Relaxed structures: Pb

In pure Pb, a fraction x of the Pb atoms was replaced by Zn. Every composition used one cell of 4 atoms, and the atoms and the lattice relaxed.

ZnPb (P4/mmm), relaxed in PBEsol (GPAW) (doubtful: the k-mesh, or the interpolation on it, may be too coarse):
{"group": "P4/mmm", "cell": {"a": 3.662, "c": 3.389}, "sites": [["Pb", "1d", 0.5, 0.5, 0.5], ["Zn", "1a", 0, 0, 0]]}

Zn (Fm-3m), relaxed in PBEsol (GPAW):
{"group": "Fm-3m", "cell": {"a": 3.839}, "sites": [["Zn", "4a", 0, 0, 0]]}
